Relaxed structures: MgCdS2

One point defect at a time was put into MgCdS2: S vacancy (next to 1 Cd and 3 Mg); S interstitial. The perfect cell has 36 atoms. Its lattice was held, and the atoms relaxed.

A neutral S vacancy (next to 1 Cd and 3 Mg) in MgCdS2 (P3m1), 36-atom cell, relaxed in LDA:
{"group": "R3m", "cell": {"a": 12.087, "c": 19.518}, "sites": [["Cd", "3a", 0, 0, 0.1538], ["Cd", "3a", 0, 0, 0.4425], ["Cd", "3a", 0, 0, 0.7796], ["Cd", "18c", 0.0002, 0.3322, 0.1089], ["Mg", "9b", 0.2191, 0.1096, 0.9491], ["Mg", "9b", 0.2206, 0.1103, 0.2688], ["Mg", "9b", 0.2214, 0.1107, 0.6086], ["S", "3a", 0, 0, 0.5699], ["S", "3a", 0, 0, 0.9072], ["S", "9b", 0.2069, 0.1034, 0.0751], ["S", "9b", 0.2204, 0.1102, 0.3943], ["S", "9b", 0.2214, 0.1107, 0.7329], ["S", "18c", 0.0002, 0.3356, 0.2383]]}

A neutral S interstitial in MgCdS2 (P3m1), 36-atom cell, relaxed in LDA:
37
Lattice="0 6.9785 6.5059 -6.0436 3.4893 -6.5059 -6.0436 -3.4893 6.5059" pbc="T T T"
Mg -6.032 3.449 -3.287
S -6.056 3.461 -0.863
Cd -10.099 1.106 0.046
Cd -6.074 1.127 -0.021
Cd -8.076 4.597 0.03
Cd -4.035 4.643 -0.047
Cd -6.085 8.094 0.017
Cd -2.064 1.204 0.077
S -10.004 1.018 2.511
S -2.071 1.027 2.544
S -6.03 1.103 2.483
S -8.013 4.563 2.498
S -4.051 4.654 2.451
S -6.089 8.094 2.507
Mg -6.023 3.446 3.133
Mg -8.025 -0.092 3.184
Mg -4.058 -0.082 3.227
Mg -10.041 3.369 3.173
Mg -8.091 6.888 3.204
Mg -4.086 6.952 3.237
Mg -2.318 3.302 3.392
S -6.08 3.55 5.536
S -4.006 -0.083 5.628
S -8.077 -0.019 5.595
S -10.133 3.476 5.595
S -8.091 6.948 5.629
S -4.034 6.971 5.653
S -2.106 3.462 5.756
Cd -6.018 1.188 6.233
Cd -8.112 4.615 6.465
Cd -4.124 4.663 6.558
S -6.309 -0.063 8.75
S -5.288 1.805 8.681
S -8.124 4.59 8.961
S -4.041 4.625 9.03
Mg -6.114 3.681 9.875
S -6.114 3.472 12.248
